Monoclinic NiPdAl2 from first principles

NiPdAl2 was modelled from NiGe (Pnma) by making a 1 + 1 superlattice of Ni and Pd (100) planes, then replacing Ge by Al.

Method
The geometry is from PBE (VASP, 500 eV cutoff) under symmetry constraints. Values from the machine-learned potential SevenNet-0 follow a separate relaxation.

Computing times, on virtual CPUs of a shared server
Method | k-points | One run
PBE (VASP) | 10×6×6 | 1.8 min on 2 CPUs
SevenNet-0 | n/a | under 1 s on 1 CPU
One run is the wall time to compute the 8-atom cell from scratch, at fixed geometry with those k-points, plus any analysis of its bands, orbitals and charges, which differs between methods.

The cell's proportions changed by 52% as it relaxed. The density of states is a broadened average over interpolated bands, and can be 20% or more from the value at the Fermi level itself. The properties listed below are for a state with no moment on Ni.

Properties
Method | Formation energy (eV/atom) | Volume per atom (Å³) | Bulk modulus (GPa) | Density of states at E_F (states/eV per atom)
PBE | −0.703 | 13.63 | n/a | 0.33
SevenNet-0 | −0.770 | 13.50 | 152 | n/a

It has no band gap in PBE, and the states at the Fermi level are mainly Ni d and Pd d.

Stability
At 0 K, SevenNet-0 finds no imaginary vibration in a supercell of 64 atoms.

Structure
The crystal is monoclinic (P21/m). Its primitive cell in extended XYZ format, in Å:
8
Lattice="-3.9919 0 0 0 -0.7856 -5.4688 0 -5.1175 -0.845" pbc="T T T"
Pd -2.994 -2.247 -2.345
Pd -0.998 -3.656 -3.968
Ni -2.994 -1.681 -5.13
Ni -0.998 -4.222 -1.184
Al -2.994 -4.831 -2.632
Al -0.998 -1.072 -3.682
Al -2.994 -4.277 -5.476
Al -0.998 -1.626 -0.838